Relaxed structures: Cd4SSe2Te

Hydrostatic pressure was applied to Cd4SSe2Te. The atoms and the lattice relaxed at each pressure.

Cd4SSe2Te (P-4m2), relaxed in PBEsol+D3(BJ)-ATM (our DFT code):
{"group": "P-4m2", "cell": {"a": 4.305, "c": 12.006}, "sites": [["Cd", "2g", 0, 0.5, 0.3898], ["Cd", "2g", 0, 0.5, 0.8573], ["S", "1d", 0, 0, 0.5], ["Se", "2f", 0.5, 0.5, 0.2665], ["Te", "1a", 0, 0, 0]]}

Cd4SSe2Te (P-4m2), relaxed in WC (SIESTA):
{"group": "P-4m2", "cell": {"a": 4.366, "c": 12.232}, "sites": [["Cd", "2g", 0, 0.5, 0.3901], ["Cd", "2g", 0, 0.5, 0.8576], ["S", "1d", 0, 0, 0.5], ["Se", "2f", 0.5, 0.5, 0.2665], ["Te", "1a", 0, 0, 0]]}

Cd4SSe2Te (P-4m2), at 2 GPa, relaxed in HSE06 (our DFT code):
{"group": "P-4m2", "cell": {"a": 4.335, "c": 12.113}, "sites": [["Cd", "2g", 0, 0.5, 0.3894], ["Cd", "2g", 0, 0.5, 0.8575], ["S", "1d", 0, 0, 0.5], ["Se", "2f", 0.5, 0.5, 0.2663], ["Te", "1a", 0, 0, 0]]}

Cd4SSe2Te (P-4m2), at 2 GPa, relaxed in PBEsol (GPAW):
{"group": "P-4m2", "cell": {"a": 4.289, "c": 11.95}, "sites": [["Cd", "2g", 0, 0.5, 0.3897], ["Cd", "2g", 0, 0.5, 0.8577], ["S", "1d", 0, 0, 0.5], ["Se", "2f", 0.5, 0.5, 0.2662], ["Te", "1a", 0, 0, 0]]}

Cd4SSe2Te (P-4m2), at 2 GPa, relaxed in r2SCAN (our DFT code):
{"group": "P-4m2", "cell": {"a": 4.339, "c": 12.051}, "sites": [["Cd", "2g", 0, 0.5, 0.39], ["Cd", "2g", 0, 0.5, 0.857], ["S", "1d", 0, 0, 0.5], ["Se", "2f", 0.5, 0.5, 0.2668], ["Te", "1a", 0, 0, 0]]}

Cd4SSe2Te (P-4m2), at 2 GPa, relaxed in PBEsol+D3(BJ)-ATM (our DFT code):
{"group": "P-4m2", "cell": {"a": 4.265, "c": 11.826}, "sites": [["Cd", "2g", 0, 0.5, 0.3902], ["Cd", "2g", 0, 0.5, 0.8569], ["S", "1d", 0, 0, 0.5], ["Se", "2f", 0.5, 0.5, 0.2668], ["Te", "1a", 0, 0, 0]]}

Cd4SSe2Te (P-4m2), at 2 GPa, relaxed in WC (SIESTA):
{"group": "P-4m2", "cell": {"a": 4.318, "c": 12.062}, "sites": [["Cd", "2g", 0, 0.5, 0.3905], ["Cd", "2g", 0, 0.5, 0.8574], ["S", "1d", 0, 0, 0.5], ["Se", "2f", 0.5, 0.5, 0.2667], ["Te", "1a", 0, 0, 0]]}

Cd4SSe2Te (P-4m2), at 4 GPa, relaxed in HSE06 (our DFT code):
{"group": "P-4m2", "cell": {"a": 4.295, "c": 11.951}, "sites": [["Cd", "2g", 0, 0.5, 0.3897], ["Cd", "2g", 0, 0.5, 0.8572], ["S", "1d", 0, 0, 0.5], ["Se", "2f", 0.5, 0.5, 0.2665], ["Te", "1a", 0, 0, 0]]}

Cd4SSe2Te (P-4m2), at 4 GPa, relaxed in PBEsol (GPAW):
{"group": "P-4m2", "cell": {"a": 4.253, "c": 11.788}, "sites": [["Cd", "2g", 0, 0.5, 0.39], ["Cd", "2g", 0, 0.5, 0.8574], ["S", "1d", 0, 0, 0.5], ["Se", "2f", 0.5, 0.5, 0.2664], ["Te", "1a", 0, 0, 0]]}

Cd4SSe2Te (P-4m2), at 4 GPa, relaxed in r2SCAN (our DFT code):
{"group": "P-4m2", "cell": {"a": 4.303, "c": 11.871}, "sites": [["Cd", "2g", 0, 0.5, 0.3903], ["Cd", "2g", 0, 0.5, 0.8566], ["S", "1d", 0, 0, 0.5], ["Se", "2f", 0.5, 0.5, 0.2671], ["Te", "1a", 0, 0, 0]]}

Cd4SSe2Te (P-4m2), at 4 GPa, relaxed in PBEsol+D3(BJ)-ATM (our DFT code):
{"group": "P-4m2", "cell": {"a": 4.235, "c": 11.647}, "sites": [["Cd", "2g", 0, 0.5, 0.3905], ["Cd", "2g", 0, 0.5, 0.8566], ["S", "1d", 0, 0, 0.5], ["Se", "2f", 0.5, 0.5, 0.2671], ["Te", "1a", 0, 0, 0]]}

Cd4SSe2Te (P-4m2), at 4 GPa, relaxed in WC (SIESTA):
{"group": "P-4m2", "cell": {"a": 4.281, "c": 11.9}, "sites": [["Cd", "2g", 0, 0.5, 0.391], ["Cd", "2g", 0, 0.5, 0.857], ["S", "1d", 0, 0, 0.5], ["Se", "2f", 0.5, 0.5, 0.2671], ["Te", "1a", 0, 0, 0]]}

Cd4SSe2Te (P-4m2), at 6 GPa, relaxed in HSE06 (our DFT code):
{"group": "P-4m2", "cell": {"a": 4.263, "c": 11.79}, "sites": [["Cd", "2g", 0, 0.5, 0.39], ["Cd", "2g", 0, 0.5, 0.8569], ["S", "1d", 0, 0, 0.5], ["Se", "2f", 0.5, 0.5, 0.2667], ["Te", "1a", 0, 0, 0]]}

Cd4SSe2Te (P-4m2), at 6 GPa, relaxed in PBEsol (GPAW):
{"group": "P-4m2", "cell": {"a": 4.226, "c": 11.614}, "sites": [["Cd", "2g", 0, 0.5, 0.3904], ["Cd", "2g", 0, 0.5, 0.8571], ["S", "1d", 0, 0, 0.5], ["Se", "2f", 0.5, 0.5, 0.2668], ["Te", "1a", 0, 0, 0]]}

Cd4SSe2Te (P-4m2), at 6 GPa, relaxed in r2SCAN (our DFT code):
{"group": "P-4m2", "cell": {"a": 4.279, "c": 11.671}, "sites": [["Cd", "2g", 0, 0.5, 0.3907], ["Cd", "2g", 0, 0.5, 0.8562], ["S", "1d", 0, 0, 0.5], ["Se", "2f", 0.5, 0.5, 0.2675], ["Te", "1a", 0, 0, 0]]}

Cd4SSe2Te (P-4m2), at 6 GPa, relaxed in PBEsol+D3(BJ)-ATM (our DFT code):
{"group": "P-4m2", "cell": {"a": 4.219, "c": 11.433}, "sites": [["Cd", "2g", 0, 0.5, 0.391], ["Cd", "2g", 0, 0.5, 0.8561], ["S", "1d", 0, 0, 0.5], ["Se", "2f", 0.5, 0.5, 0.2676], ["Te", "1a", 0, 0, 0]]}

Cd4SSe2Te (P-4m2), at 6 GPa, relaxed in WC (SIESTA):
{"group": "P-4m2", "cell": {"a": 4.256, "c": 11.709}, "sites": [["Cd", "2g", 0, 0.5, 0.3914], ["Cd", "2g", 0, 0.5, 0.8567], ["S", "1d", 0, 0, 0.5], ["Se", "2f", 0.5, 0.5, 0.2674], ["Te", "1a", 0, 0, 0]]}
